Trigonal Cs2PuBr6 from first principles

Cs2PuBr6 was modelled from Cs2PuCl6 (P-3m1) by replacing Cl by Br.

PBEsol: plane-wave DFT (our DFT code), gave the structure
HSE06: hybrid DFT (VASP), at the PBEsol geometry

Computing times, on virtual CPUs of a shared AMD EPYC server
Method | k-points | One run
PBEsol (our DFT code) | 4×4×4 | 78 s on 1 CPU
TM (VASP) | 4×4×4 | not given
r2SCAN (VASP) | 4×4×4 | not given
HSE06 (VASP) | 2×2×2 | not given
HSE06+SOC (VASP) | 2×2×2 | not given
HISS (our DFT code) | 3×3×3 | 5.5 min on 16 CPUs
One run is the wall time to compute the 9-atom cell from scratch, at fixed geometry with those k-points, plus any analysis of its bands, orbitals and charges, which differs between methods. Semilocal runs correct the energies, forces and stresses of HISS (our DFT code) for a coarse k-mesh, and a single run's time leaves them out.

The formation energy's elemental references include the Br2 molecule. In compounds of U, Np and Pu the orbital moment opposes the spin and is usually the larger, so a spin moment doesn't compare with a measured moment. Spin-orbit coupling is strong in a 5f shell, and a method leaves it out unless its name or settings say otherwise. Spin-orbit coupling splits 5f bands by about 1 eV, so the gaps, masses and densities of states of a method without it are rough. Energies that count from Pu use its fcc form with parallel spins, and not the stable α phase. PBEsol: Without a Hubbard U, the 5f levels lie too near the Fermi level, and PBEsol's volumes for magnetic 5f compounds are typically 4 to 5% below the measured ones. HSE06: A partly filled 5f shell can settle in one of several states, which need not be the lowest, nor the same in every cell. Bulk Cs2PuBr6 was computed with parallel spins. At its relaxed geometry under PBEsol, the lower of two antiparallel starts ends within 15 meV per magnetic atom, so the true order is left open.

Trigonal, P-3m1 (No. 164), with a = 7.688 Å, c = 6.353 Å
Br 6i (0.1692, 0.3385, 0.241)
Cs 2d (2/3, 1/3, 0.249)
Pu 1a (0, 0, 0)

Property | PBEsol | HSE06
Band gap (eV) | 0.21 | 2.34
Formation energy (eV/atom) | −1.779 | n/a
Spin moment per atom (μB) | 0.44 | 0.44
Volume per atom (Å³) | 36.13 | n/a

The PBEsol gap is so narrow that the bands may be crossed or inverted. The machine-learned potential PET-OMat-S disagrees on the volume per atom, giving 40.97 Å³. The hybrid HISS in our DFT code disagrees on the band gap, giving 2.93 eV. r2SCAN in our DFT code has no result, as its electronic state failed the program's own checks.

At 0 K, PBEsol finds no imaginary vibration at the zone centre.